Crystal record: Y5IrZn4 (P4/mmm)

The starting structure is a calculated one from the Alexandria database (agm003640076).

Method
r2SCAN: meta-GGA DFT (our DFT code), gave the structure
HSE06: hybrid DFT (our DFT code), at the r2SCAN geometry
PBEsol: plane-wave DFT (our DFT code), relaxed for itself
SevenNet-l3i5: machine-learned potential, relaxed for itself

Computing times, on virtual CPUs of a shared AMD EPYC server
Method | k-points | One run
r2SCAN (our DFT code) | 10×10×2 | 62 s on 1 CPU
r2SCAN (VASP) | 10×10×2 | not given
PBEsol (our DFT code) | 10×10×2 | 49 s on 1 CPU
r2SCAN+SOC (our DFT code) | 10×10×2 | 90 s on 2 CPUs
HSE06 (our DFT code) | 10×10×2 | 45 s on 8 CPUs
HSE12 (our DFT code) | 10×10×2 | 53 s on 8 CPUs
SevenNet-l3i5 | n/a | under 1 s on 1 CPU
One run is the wall time to compute the 10-atom cell from scratch, at fixed geometry with those k-points, plus any analysis of its bands, orbitals and charges, which differs between methods.

HSE06 tends to make a metal's bands too wide and its moments too large, so a GGA is often nearer to measurement. The density of states is a broadened average over interpolated bands, and can be 20% or more from the value at the Fermi level itself.

Properties
Property | r2SCAN | HSE06 | PBEsol | SevenNet-l3i5
Formation energy (eV/atom) | −0.512 | n/a | −0.451 | −0.499
Volume per atom (Å³) | 22.07 | n/a | 21.33 | 22.41
Bulk modulus (GPa) | n/a | n/a | 77 | 69
Density of states at E_F (states/eV per atom) | 0.71 | 0.60 | 0.81 | n/a
Shear modulus (GPa) | n/a | n/a | 38 | 25
Debye temperature from elasticity (K) | n/a | n/a | 279 | 230

It has no band gap in r2SCAN. It has none in HSE06 or HSE12 either.

Stability
At 0 K, PBEsol finds no imaginary vibration at the zone centre.

Structure
The crystal is tetragonal (P4/mmm). Its primitive cell in JSON:
{"lattice_angstrom": [[3.5291, 0.0, 0.0], [0.0, 3.5291, 0.0], [0.0, 0.0, 17.7174]], "species": ["Zn", "Zn", "Zn", "Zn", "Y", "Y", "Y", "Y", "Y", "Ir"], "fractional": [[0.5, 0.5, 0.1013], [0.5, 0.5, 0.8987], [0.5, 0.5, 0.3028], [0.5, 0.5, 0.6972], [0.0, 0.0, 0.0], [0.0, 0.0, 0.203], [0.0, 0.0, 0.797], [0.0, 0.0, 0.4086], [0.0, 0.0, 0.5914], [0.5, 0.5, 0.5]]}